Relaxed structures from a DFT study of Pd on Zn's site in ZnO (P63mc)

They can include metastable forms and reference structures, such as a clean host or a free molecule. Learned potentials proposed many of the starting structures, and made any amorphous part.

A periodic cell (O36PdZn35, charge -2), relaxed in HSE06:
72
Lattice="9.7064 0 0 4.8532 8.406 0 0 0 10.4233" pbc="T T T"
Zn 4.882 4.686 0.03
Zn 7.995 4.686 0.063
Zn 6.439 7.38 0.062
O 3.26 1.867 1.985
O 6.446 1.869 1.972
O 4.856 4.671 2.01
O 8.053 4.677 2.031
O 11.338 4.691 1.988
O 6.461 7.435 2.03
O 12.932 7.449 1.972
O 9.691 7.461 1.973
O 9.693 1.859 2.199
Zn 1.609 0.942 2.533
Zn 8.083 0.93 2.537
Zn 9.711 3.722 2.534
Zn 4.853 0.919 2.595
Zn 3.221 3.725 2.592
Zn 6.458 3.71 2.631
Zn 4.826 6.539 2.632
Zn 8.092 6.538 2.639
Zn 11.313 6.544 2.596
O 1.648 0.909 4.547
O 8.028 0.9 4.545
O 9.699 3.776 4.549
O 4.849 0.915 4.576
O 3.232 3.734 4.573
O 6.455 3.727 4.603
O 4.837 6.53 4.603
O 8.087 6.537 4.608
O 11.306 6.544 4.578
Zn 9.689 1.859 5.03
Zn 3.229 1.858 5.19
Zn 6.465 1.851 5.22
Zn 4.839 4.663 5.228
Zn 8.089 4.658 5.214
Zn 11.312 4.669 5.192
Zn 6.461 7.48 5.213
Zn 9.7 7.469 5.243
Zn 12.923 7.477 5.22
O 9.648 1.836 6.986
O 3.236 1.86 7.151
O 6.438 1.862 7.181
O 4.837 4.661 7.19
O 8.065 4.66 7.173
O 11.317 4.674 7.153
O 12.92 7.447 7.181
O 6.451 7.457 7.172
O 9.686 7.46 7.216
Zn 8.105 0.944 7.822
Zn 1.557 0.973 7.796
Zn 3.196 3.712 7.825
Zn 6.461 3.723 7.821
Zn 9.708 3.666 7.799
Zn 4.838 6.536 7.82
Zn 4.828 0.933 7.851
Zn 8.054 6.518 7.852
Zn 11.311 6.517 7.852
O 1.894 0.647 9.709
O 7.989 0.875 9.726
O 9.6 4.12 9.714
O 4.854 0.941 9.814
O 6.449 3.728 9.795
O 3.334 3.791 9.777
O 4.836 6.521 9.794
O 8.072 6.527 9.815
O 11.331 6.535 9.815
Pd 10.364 2.246 9.937
Zn 6.511 1.849 10.399
Zn 3.218 1.909 10.406
Zn 11.354 4.634 10.409
Zn 9.694 7.464 10.394
Zn 12.947 7.515 10.4

A periodic cell (O36PdZn35, charge +2, net moment 2 μB), relaxed in HSE06:
72
Lattice="9.7064 0 0 4.8532 8.406 0 0 0 10.4233" pbc="T T T"
Zn 3.268 1.895 0.017
Zn 6.41 1.894 0.018
Zn 4.844 4.678 0.001
Zn 8.041 4.707 0.017
Zn 11.352 4.701 0.017
Zn 6.469 7.429 0.017
Zn 12.923 7.425 0.018
Zn 9.696 7.479 0.009
O 3.226 1.872 1.984
O 6.466 1.871 1.984
O 9.698 1.869 2.036
O 4.847 4.674 1.977
O 8.084 4.671 1.983
O 11.316 4.669 1.984
O 6.463 7.476 1.983
O 9.699 7.474 1.984
O 12.935 7.476 1.984
Zn 1.651 0.915 2.64
Zn 4.846 0.934 2.61
Zn 8.041 0.913 2.645
Zn 3.235 3.742 2.611
Zn 6.46 3.742 2.609
Zn 9.7 3.782 2.642
Zn 4.847 6.536 2.61
Zn 8.086 6.542 2.61
Zn 11.314 6.54 2.609
O 1.611 0.94 4.606
O 4.846 0.939 4.587
O 8.081 0.939 4.61
O 3.232 3.744 4.588
O 6.465 3.744 4.587
O 9.7 3.741 4.608
O 4.848 6.543 4.587
O 8.083 6.544 4.587
O 11.317 6.543 4.586
Zn 3.238 1.88 5.212
Zn 6.454 1.881 5.213
Zn 9.7 1.872 5.221
Zn 4.848 4.676 5.214
Zn 8.074 4.68 5.214
Zn 11.328 4.68 5.213
Zn 6.465 7.468 5.213
Zn 9.702 7.479 5.21
Zn 12.936 7.465 5.213
O 3.229 1.879 7.189
O 6.452 1.88 7.19
O 9.694 1.873 7.217
O 4.844 4.678 7.19
O 8.073 4.679 7.19
O 11.319 4.678 7.189
O 6.46 7.473 7.19
O 9.696 7.479 7.186
O 12.931 7.47 7.19
Zn 1.622 0.932 7.763
Zn 4.839 0.936 7.812
Zn 8.056 0.929 7.754
Zn 3.229 3.745 7.817
Zn 6.454 3.745 7.819
Zn 9.696 3.758 7.762
Zn 4.842 6.539 7.818
Zn 8.081 6.546 7.812
Zn 11.307 6.543 7.813
O 1.661 0.912 9.777
O 4.84 0.935 9.792
O 8.014 0.904 9.773
O 3.226 3.743 9.796
O 6.464 3.741 9.797
O 9.698 3.8 9.775
O 4.843 6.55 9.797
O 8.085 6.547 9.789
O 11.307 6.543 9.792
Pd 9.683 1.864 10.407

A periodic cell (O36PdZn35), relaxed in HSE06:
72
Lattice="9.7064 0 0 4.8532 8.406 0 0 0 10.4233" pbc="T T T"
Zn 3.3 1.795 0.02
Zn 11.293 4.762 0.02
Zn 7.924 4.711 0.063
Zn 6.424 7.308 0.063
O 9.786 1.913 1.937
O 3.256 1.844 1.982
O 6.498 1.864 1.962
O 4.811 4.645 1.965
O 8.049 4.674 2.018
O 11.315 4.699 1.981
O 6.455 7.434 2.018
O 9.703 7.469 1.965
O 12.952 7.496 1.962
Zn 8.172 0.982 2.532
Zn 1.615 0.92 2.587
Zn 4.889 0.927 2.599
Zn 3.195 3.712 2.607
Zn 6.43 3.72 2.607
Zn 9.693 3.739 2.587
Zn 4.82 6.509 2.608
Zn 8.1 6.543 2.627
Zn 11.336 6.572 2.599
O 8.121 0.953 4.545
O 1.624 0.921 4.583
O 4.868 0.929 4.576
O 3.211 3.722 4.584
O 6.444 3.733 4.58
O 9.698 3.748 4.583
O 4.837 6.517 4.58
O 8.095 6.542 4.595
O 11.327 6.553 4.576
Zn 3.245 1.851 5.198
Zn 6.495 1.861 5.183
Zn 9.73 1.882 5.199
Zn 4.827 4.655 5.215
Zn 8.066 4.668 5.185
Zn 11.314 4.687 5.198
Zn 6.458 7.454 5.184
Zn 9.71 7.474 5.218
Zn 12.947 7.497 5.183
O 3.238 1.838 7.183
O 6.482 1.863 7.16
O 9.752 1.893 7.21
O 4.803 4.64 7.193
O 8.035 4.669 7.162
O 11.3 4.686 7.184
O 6.445 7.424 7.162
O 9.693 7.463 7.195
O 12.944 7.483 7.161
Zn 1.643 0.862 7.782
Zn 4.875 0.928 7.809
Zn 8.104 0.942 7.803
Zn 3.184 3.705 7.799
Zn 6.434 3.722 7.808
Zn 9.658 3.791 7.783
Zn 4.824 6.511 7.808
Zn 8.072 6.527 7.82
Zn 11.331 6.557 7.81
O 8.168 0.98 9.743
O 1.762 0.681 9.792
O 4.913 0.932 9.786
O 3.111 3.664 9.791
O 6.388 3.728 9.787
O 9.559 3.986 9.792
O 4.805 6.471 9.787
O 8.083 6.534 9.792
O 11.352 6.591 9.786
Pd 10.194 2.149 10.071
Zn 6.563 1.857 10.403
Zn 4.748 4.61 10.414
Zn 9.701 7.469 10.407
Zn 12.978 7.557 10.403

A periodic cell (O36PdZn35, charge +2), relaxed in DD-RSH-CAM:
72
Lattice="9.7064 0 0 4.8532 8.406 0 0 0 10.4233" pbc="T T T"
Zn 3.307 1.811 0.023
Zn 6.463 1.927 0.036
Zn 11.317 4.759 0.023
Zn 12.993 7.432 0.036
Zn 9.708 7.47 0.003
Zn 7.914 4.745 0.07
Zn 6.448 7.279 0.07
O 9.794 1.92 1.612
O 3.248 1.848 1.975
O 6.511 1.871 1.982
O 4.819 4.646 1.957
O 8.052 4.673 2.018
O 11.318 4.688 1.975
O 6.457 7.436 2.018
O 9.715 7.474 1.974
O 12.967 7.501 1.982
Zn 1.68 0.881 2.591
Zn 4.881 0.925 2.622
Zn 8.096 0.935 2.595
Zn 3.217 3.722 2.62
Zn 6.428 3.742 2.637
Zn 9.695 3.814 2.59
Zn 4.84 6.492 2.636
Zn 8.11 6.548 2.639
Zn 11.333 6.564 2.623
O 1.601 0.946 4.564
O 4.88 0.938 4.59
O 8.161 0.974 4.572
O 3.219 3.724 4.589
O 6.458 3.735 4.598
O 9.711 3.714 4.562
O 4.847 6.522 4.597
O 8.107 6.547 4.598
O 11.343 6.557 4.59
Zn 3.256 1.862 5.197
Zn 6.494 1.874 5.2
Zn 4.835 4.657 5.225
Zn 8.075 4.676 5.182
Zn 11.331 4.689 5.197
Zn 6.47 7.454 5.181
Zn 9.719 7.478 5.222
Zn 12.961 7.486 5.2
Zn 9.751 1.894 5.274
O 3.251 1.84 7.193
O 6.512 1.864 7.199
O 4.813 4.642 7.204
O 8.053 4.677 7.166
O 11.312 4.694 7.193
O 6.46 7.433 7.164
O 9.711 7.471 7.202
O 12.964 7.504 7.198
O 9.783 1.911 7.421
Zn 8.108 0.941 7.747
Zn 1.709 0.838 7.771
Zn 4.887 0.929 7.795
Zn 3.199 3.711 7.799
Zn 6.445 3.743 7.799
Zn 9.674 3.861 7.773
Zn 4.849 6.505 7.799
Zn 8.09 6.537 7.801
Zn 11.341 6.566 7.796
O 4.919 0.934 9.791
O 3.102 3.655 9.799
O 6.407 3.736 9.787
O 4.823 6.474 9.787
O 8.1 6.544 9.787
O 11.36 6.593 9.792
O 1.644 0.706 9.851
O 8.29 1.044 9.854
O 9.53 3.874 9.854
Pd 9.919 1.99 10.11
Zn 4.752 4.607 10.408

A periodic cell (O36PdZn35, charge +1, net moment 3 μB), relaxed in DD-RSH-CAM:
72
Lattice="9.7064 0 0 4.8532 8.406 0 0 0 10.4233" pbc="T T T"
Zn 3.283 1.89 0.003
Zn 6.423 1.89 0.003
Zn 8.051 4.703 0.002
Zn 11.366 4.7 0.003
Zn 6.481 7.422 0.002
Zn 12.936 7.42 0.003
O 3.231 1.867 1.968
O 6.472 1.867 1.967
O 9.704 1.865 2.01
O 4.853 4.669 1.957
O 8.09 4.667 1.967
O 11.322 4.665 1.968
O 6.47 7.473 1.967
O 9.706 7.471 1.964
O 12.942 7.472 1.967
Zn 1.655 0.91 2.632
Zn 4.851 0.927 2.599
Zn 8.047 0.909 2.633
Zn 3.241 3.738 2.599
Zn 6.464 3.738 2.599
Zn 9.705 3.778 2.632
Zn 4.853 6.53 2.599
Zn 8.092 6.538 2.599
Zn 11.318 6.538 2.599
O 1.617 0.936 4.593
O 4.855 0.935 4.57
O 8.092 0.936 4.593
O 3.24 3.739 4.571
O 6.472 3.739 4.571
O 9.709 3.734 4.593
O 4.856 6.538 4.571
O 8.092 6.539 4.571
O 11.326 6.539 4.57
Zn 3.247 1.877 5.195
Zn 6.463 1.877 5.195
Zn 9.708 1.869 5.21
Zn 4.856 4.672 5.199
Zn 8.082 4.677 5.196
Zn 11.337 4.676 5.195
Zn 6.474 7.462 5.196
Zn 9.709 7.473 5.195
Zn 12.945 7.461 5.195
O 3.239 1.871 7.176
O 6.463 1.871 7.177
O 9.704 1.866 7.212
O 4.853 4.669 7.18
O 8.083 4.671 7.178
O 11.329 4.671 7.177
O 6.47 7.465 7.177
O 9.706 7.471 7.176
O 12.941 7.463 7.177
Zn 1.635 0.922 7.739
Zn 8.067 0.921 7.736
Zn 9.706 3.755 7.739
Zn 4.851 0.929 7.792
Zn 3.239 3.737 7.797
Zn 6.466 3.737 7.796
Zn 4.852 6.532 7.796
Zn 8.091 6.538 7.793
Zn 11.319 6.537 7.792
O 1.67 0.908 9.764
O 4.854 0.93 9.778
O 8.036 0.904 9.763
O 3.236 3.736 9.784
O 6.476 3.736 9.783
O 9.71 3.793 9.763
O 4.856 6.543 9.783
O 8.096 6.542 9.777
O 11.321 6.54 9.778
Pd 9.704 1.866 10.39
Zn 4.856 4.672 10.406
Zn 9.708 7.473 10.414

A periodic cell (O36PdZn35, net moment 2 μB), relaxed in DD-RSH-CAM:
72
Lattice="9.7064 0 0 4.8532 8.406 0 0 0 10.4233" pbc="T T T"
Zn 6.499 1.872 0.003
Zn 8.101 4.654 0.003
Pd 9.824 1.808 0.08
O 3.197 1.873 1.956
O 6.444 1.882 1.981
O 4.838 4.68 1.975
O 8.065 4.692 1.982
O 11.305 4.686 1.977
O 6.448 7.505 1.958
O 9.693 7.482 1.972
O 12.923 7.486 1.978
O 9.641 1.912 2.211
Zn 4.826 0.945 2.587
Zn 3.216 3.746 2.588
Zn 6.455 3.748 2.61
Zn 4.836 6.55 2.59
Zn 8.068 6.561 2.588
Zn 11.308 6.551 2.607
Zn 1.601 0.945 2.655
Zn 8.023 0.929 2.656
Zn 9.68 3.804 2.656
O 1.624 0.936 4.619
O 4.851 0.943 4.565
O 8.065 0.932 4.626
O 6.465 3.746 4.588
O 3.23 3.75 4.566
O 9.702 3.771 4.626
O 4.845 6.543 4.568
O 8.087 6.547 4.565
O 11.32 6.549 4.585
Zn 3.25 1.888 5.192
Zn 6.455 1.881 5.221
Zn 9.692 1.886 5.181
Zn 4.846 4.68 5.204
Zn 8.076 4.689 5.222
Zn 11.329 4.686 5.219
Zn 6.466 7.459 5.192
Zn 9.701 7.484 5.2
Zn 12.939 7.471 5.219
O 3.277 1.878 7.157
O 6.482 1.867 7.194
O 9.722 1.862 7.168
O 4.86 4.665 7.184
O 8.095 4.661 7.194
O 11.339 4.669 7.194
O 6.481 7.428 7.157
O 9.714 7.468 7.181
O 12.952 7.461 7.195
Zn 1.652 0.911 7.702
Zn 4.868 0.927 7.814
Zn 8.109 0.932 7.797
Zn 3.245 3.729 7.813
Zn 6.476 3.732 7.815
Zn 9.718 3.722 7.8
Zn 4.863 6.529 7.813
Zn 8.101 6.529 7.814
Zn 11.33 6.536 7.812
O 1.818 0.818 9.634
O 4.906 0.921 9.791
O 8.066 0.897 9.776
O 3.254 3.727 9.796
O 6.484 3.733 9.796
O 9.729 3.788 9.778
O 4.873 6.531 9.797
O 8.13 6.507 9.789
O 11.342 6.533 9.791
Zn 3.293 1.851 10.39
Zn 4.869 4.664 10.42
Zn 11.353 4.68 10.42
Zn 6.517 7.433 10.392
Zn 9.726 7.465 10.414
Zn 12.953 7.451 10.42

A periodic cell (O36PdZn35, charge -1, net moment 1 μB), relaxed in DD-RSH-CAM:
72
Lattice="9.7064 0 0 4.8532 8.406 0 0 0 10.4233" pbc="T T T"
Zn 8.012 4.7 0.027
Zn 6.458 7.391 0.027
O 3.251 1.853 1.978
O 6.47 1.865 1.974
O 4.832 4.656 1.973
O 8.064 4.672 2.002
O 11.32 4.69 1.979
O 6.462 7.447 2.002
O 9.701 7.467 1.962
O 12.94 7.471 1.974
O 9.722 1.876 2.187
Zn 1.613 0.928 2.591
Zn 4.867 0.924 2.59
Zn 8.111 0.946 2.577
Zn 3.21 3.719 2.587
Zn 6.452 3.723 2.597
Zn 9.7 3.733 2.592
Zn 4.833 6.526 2.598
Zn 8.093 6.539 2.603
Zn 11.324 6.553 2.59
O 1.643 0.913 4.596
O 4.859 0.924 4.571
O 8.077 0.927 4.588
O 3.228 3.731 4.566
O 6.45 3.735 4.574
O 9.701 3.769 4.597
O 4.841 6.52 4.574
O 8.094 6.541 4.573
O 11.318 6.548 4.571
Zn 9.715 1.873 5.144
Zn 3.244 1.862 5.192
Zn 6.473 1.864 5.197
Zn 4.837 4.661 5.213
Zn 8.07 4.673 5.187
Zn 11.324 4.681 5.192
Zn 6.464 7.455 5.187
Zn 9.704 7.47 5.215
Zn 12.94 7.476 5.198
O 9.731 1.881 7.137
O 3.254 1.862 7.163
O 6.469 1.871 7.165
O 4.828 4.654 7.189
O 8.046 4.674 7.152
O 11.33 4.687 7.163
O 6.454 7.431 7.152
O 9.697 7.465 7.192
O 12.944 7.468 7.165
Zn 1.634 0.897 7.768
Zn 4.864 0.933 7.823
Zn 8.109 0.945 7.805
Zn 3.207 3.718 7.807
Zn 6.456 3.727 7.81
Zn 9.684 3.768 7.768
Zn 4.839 6.527 7.81
Zn 8.073 6.528 7.83
Zn 11.329 6.546 7.823
O 1.903 0.687 9.69
O 8.037 0.904 9.722
O 9.636 4.109 9.689
O 4.902 0.939 9.79
O 3.205 3.718 9.789
O 6.436 3.738 9.789
O 4.838 6.507 9.789
O 8.089 6.538 9.793
O 11.353 6.578 9.791
Pd 10.134 2.117 10.137
Zn 3.284 1.835 10.421
Zn 6.537 1.86 10.405
Zn 4.817 4.649 10.414
Zn 11.321 4.729 10.421
Zn 9.705 7.471 10.389
Zn 12.968 7.533 10.405

A periodic cell (O36PdZn35, charge -2), relaxed in DD-RSH-CAM:
72
Lattice="9.7064 0 0 4.8532 8.406 0 0 0 10.4233" pbc="T T T"
Zn 4.884 4.687 0.026
Zn 6.443 7.396 0.05
Zn 8.01 4.683 0.05
O 3.257 1.868 1.991
O 6.447 1.868 1.975
O 4.858 4.671 2.009
O 8.058 4.677 2.022
O 11.337 4.689 1.992
O 6.463 7.441 2.021
O 9.695 7.464 1.971
O 12.931 7.45 1.974
O 9.691 1.858 2.323
Zn 1.617 0.936 2.559
Zn 4.851 0.92 2.592
Zn 8.07 0.923 2.558
Zn 3.226 3.729 2.592
Zn 6.463 3.713 2.621
Zn 9.71 3.733 2.559
Zn 4.83 6.54 2.621
Zn 8.091 6.538 2.624
Zn 11.313 6.543 2.593
O 1.658 0.903 4.571
O 4.846 0.915 4.574
O 8.015 0.892 4.565
O 3.236 3.736 4.574
O 6.455 3.728 4.594
O 9.7 3.787 4.571
O 4.838 6.528 4.594
O 8.087 6.537 4.596
O 11.305 6.541 4.576
Zn 9.685 1.856 5.016
Zn 3.234 1.862 5.197
Zn 6.455 1.853 5.218
Zn 4.843 4.664 5.227
Zn 8.084 4.664 5.212
Zn 11.318 4.672 5.197
Zn 6.463 7.47 5.212
Zn 9.699 7.468 5.236
Zn 12.922 7.467 5.218
O 9.651 1.836 6.987
O 3.243 1.867 7.158
O 6.435 1.869 7.177
O 4.84 4.662 7.191
O 8.061 4.666 7.171
O 11.327 4.676 7.158
O 6.454 7.449 7.17
O 12.926 7.44 7.177
O 9.69 7.462 7.212
Zn 4.835 0.932 7.849
Zn 8.102 0.941 7.806
Zn 1.568 0.962 7.768
Zn 3.204 3.717 7.831
Zn 6.462 3.724 7.819
Zn 9.706 3.679 7.77
Zn 4.84 6.535 7.819
Zn 8.062 6.522 7.849
Zn 11.314 6.522 7.849
O 1.887 0.663 9.691
O 7.932 0.843 9.699
O 9.611 4.108 9.695
O 4.847 0.941 9.814
O 6.451 3.729 9.797
O 3.33 3.789 9.788
O 4.838 6.523 9.796
O 8.069 6.526 9.815
O 11.328 6.529 9.814
Pd 10.359 2.245 9.923
Zn 3.223 1.903 10.412
Zn 6.501 1.851 10.401
Zn 11.351 4.642 10.414
Zn 9.695 7.465 10.392
Zn 12.943 7.506 10.401

A periodic cell (O36PdZn35, charge +2, net moment 4 μB), relaxed in DD-RSH-CAM:
72
Lattice="9.7064 0 0 4.8532 8.406 0 0 0 10.4233" pbc="T T T"
Zn 3.272 1.894 0.015
Zn 6.411 1.893 0.017
Zn 4.844 4.677 -0.001
Zn 8.04 4.706 0.015
Zn 11.354 4.704 0.015
Zn 6.469 7.427 0.016
Zn 12.923 7.426 0.018
Zn 9.697 7.479 0.007
O 3.224 1.872 1.986
O 6.462 1.871 1.988
O 9.693 1.868 2.026
O 4.846 4.674 1.981
O 8.082 4.672 1.988
O 11.315 4.669 1.988
O 6.462 7.476 1.989
O 9.697 7.475 1.99
O 12.933 7.474 1.99
Zn 1.646 0.918 2.63
Zn 4.843 0.936 2.6
Zn 8.04 0.915 2.636
Zn 3.234 3.741 2.598
Zn 6.459 3.741 2.596
Zn 9.699 3.779 2.63
Zn 4.846 6.536 2.595
Zn 8.085 6.543 2.595
Zn 11.313 6.54 2.596
O 1.609 0.94 4.605
O 4.844 0.938 4.586
O 8.079 0.938 4.608
O 3.234 3.746 4.586
O 6.464 3.745 4.586
O 9.7 3.74 4.605
O 4.848 6.541 4.587
O 8.081 6.542 4.587
O 11.316 6.541 4.586
Zn 3.237 1.88 5.216
Zn 6.457 1.878 5.218
Zn 9.698 1.871 5.227
Zn 4.849 4.674 5.221
Zn 8.079 4.675 5.22
Zn 11.328 4.677 5.218
Zn 6.465 7.477 5.219
Zn 9.706 7.485 5.217
Zn 12.935 7.473 5.22
O 3.23 1.878 7.186
O 6.454 1.878 7.188
O 9.695 1.873 7.217
O 4.845 4.679 7.188
O 8.074 4.681 7.186
O 11.32 4.679 7.186
O 6.461 7.472 7.185
O 9.696 7.478 7.182
O 12.931 7.47 7.187
Zn 1.623 0.933 7.765
Zn 4.839 0.938 7.818
Zn 8.058 0.93 7.76
Zn 3.228 3.743 7.822
Zn 6.455 3.743 7.824
Zn 9.696 3.759 7.764
Zn 4.84 6.538 7.825
Zn 8.079 6.544 7.82
Zn 11.308 6.542 7.82
O 1.656 0.913 9.78
O 4.843 0.933 9.795
O 8.028 0.911 9.782
O 3.226 3.742 9.8
O 6.463 3.741 9.8
O 9.698 3.795 9.779
O 4.843 6.548 9.801
O 8.084 6.546 9.794
O 11.308 6.545 9.796
Pd 9.693 1.869 10.405

A periodic cell (O36PdZn35), relaxed in DD-RSH-CAM:
72
Lattice="9.7064 0 0 4.8532 8.406 0 0 0 10.4233" pbc="T T T"
Zn 3.294 1.797 0.02
Zn 11.292 4.756 0.02
Zn 7.941 4.703 0.056
Zn 6.426 7.327 0.057
O 9.785 1.913 1.945
O 3.256 1.844 1.984
O 6.495 1.864 1.967
O 4.814 4.647 1.964
O 8.05 4.673 2.017
O 11.315 4.699 1.984
O 6.455 7.436 2.018
O 9.703 7.469 1.965
O 12.951 7.494 1.967
Zn 8.169 0.98 2.534
Zn 1.616 0.92 2.589
Zn 4.887 0.925 2.598
Zn 3.199 3.714 2.599
Zn 6.433 3.722 2.604
Zn 9.695 3.741 2.589
Zn 4.822 6.511 2.604
Zn 8.097 6.542 2.62
Zn 11.334 6.571 2.598
O 1.624 0.921 4.588
O 4.868 0.93 4.578
O 8.124 0.955 4.551
O 3.213 3.723 4.579
O 6.446 3.733 4.579
O 9.699 3.747 4.588
O 4.838 6.517 4.579
O 8.095 6.542 4.589
O 11.328 6.553 4.578
Zn 3.246 1.854 5.197
Zn 6.494 1.862 5.184
Zn 9.731 1.882 5.208
Zn 4.828 4.655 5.213
Zn 8.065 4.67 5.182
Zn 11.317 4.686 5.197
Zn 6.459 7.452 5.182
Zn 9.708 7.473 5.215
Zn 12.948 7.496 5.184
O 3.243 1.842 7.184
O 6.483 1.865 7.162
O 9.757 1.897 7.229
O 4.808 4.643 7.194
O 8.037 4.673 7.161
O 11.306 4.688 7.184
O 6.448 7.423 7.161
O 9.694 7.464 7.194
O 12.946 7.483 7.162
Zn 1.654 0.858 7.771
Zn 4.878 0.929 7.807
Zn 8.106 0.943 7.804
Zn 3.188 3.708 7.803
Zn 6.438 3.724 7.808
Zn 9.66 3.803 7.771
Zn 4.827 6.514 7.808
Zn 8.073 6.528 7.82
Zn 11.333 6.56 7.807
O 8.137 0.963 9.742
O 1.739 0.701 9.792
O 4.902 0.929 9.786
O 3.115 3.666 9.794
O 6.392 3.728 9.789
O 9.565 3.956 9.792
O 4.807 6.473 9.789
O 8.077 6.531 9.795
O 11.345 6.582 9.785
Pd 10.182 2.141 10.071
Zn 6.548 1.857 10.405
Zn 4.755 4.613 10.411
Zn 9.697 7.466 10.406
Zn 12.972 7.545 10.405

A periodic cell (O36PdZn35, net moment 2 μB), relaxed in HSE06:
72
Lattice="9.7064 0 0 4.8532 8.406 0 0 0 10.4233" pbc="T T T"
Zn 3.251 1.887 0.001
Zn 6.468 1.889 -0.001
Zn 6.456 7.499 0.008
Zn 12.968 7.507 0.003
Pd 9.717 2.066 0.106
O 11.307 4.627 1.948
O 3.242 1.842 1.979
O 6.475 1.842 1.978
O 4.854 4.65 1.974
O 8.108 4.626 1.953
O 6.481 7.428 1.982
O 12.939 7.433 1.977
O 9.709 7.453 1.97
O 9.718 1.758 2.219
Zn 4.858 0.912 2.61
Zn 3.233 3.713 2.588
Zn 6.472 3.714 2.589
Zn 9.708 3.693 2.638
Zn 4.854 6.516 2.613
Zn 8.103 6.5 2.588
Zn 11.317 6.502 2.585
Zn 1.678 0.862 2.661
Zn 8.043 0.868 2.656
O 1.652 0.909 4.63
O 4.861 0.925 4.586
O 8.072 0.913 4.627
O 3.248 3.722 4.564
O 6.469 3.723 4.565
O 9.712 3.735 4.605
O 4.859 6.528 4.59
O 8.097 6.533 4.563
O 11.331 6.533 4.561
Zn 9.717 1.84 5.174
Zn 3.255 1.865 5.228
Zn 6.468 1.867 5.226
Zn 4.859 4.659 5.206
Zn 8.076 4.67 5.18
Zn 11.349 4.671 5.18
Zn 6.483 7.448 5.229
Zn 9.715 7.461 5.204
Zn 12.945 7.451 5.226
O 8.049 4.704 7.145
O 11.357 4.703 7.145
O 3.238 1.879 7.203
O 6.468 1.881 7.201
O 9.709 1.887 7.159
O 4.85 4.679 7.184
O 6.464 7.487 7.201
O 9.706 7.48 7.183
O 12.947 7.488 7.198
Zn 9.702 3.78 7.677
Zn 4.853 0.938 7.818
Zn 1.602 0.955 7.813
Zn 8.104 0.958 7.805
Zn 3.231 3.749 7.813
Zn 6.467 3.75 7.813
Zn 4.851 6.544 7.818
Zn 8.085 6.553 7.816
Zn 11.326 6.553 7.815
O 9.701 3.989 9.604
O 1.652 0.942 9.791
O 4.859 0.956 9.796
O 8.07 0.951 9.784
O 3.235 3.755 9.794
O 6.473 3.756 9.795
O 4.857 6.549 9.796
O 8.078 6.596 9.79
O 11.347 6.595 9.791
Zn 4.853 4.686 10.42
Zn 8.073 4.73 10.392
Zn 11.336 4.726 10.386
Zn 9.711 7.492 10.414
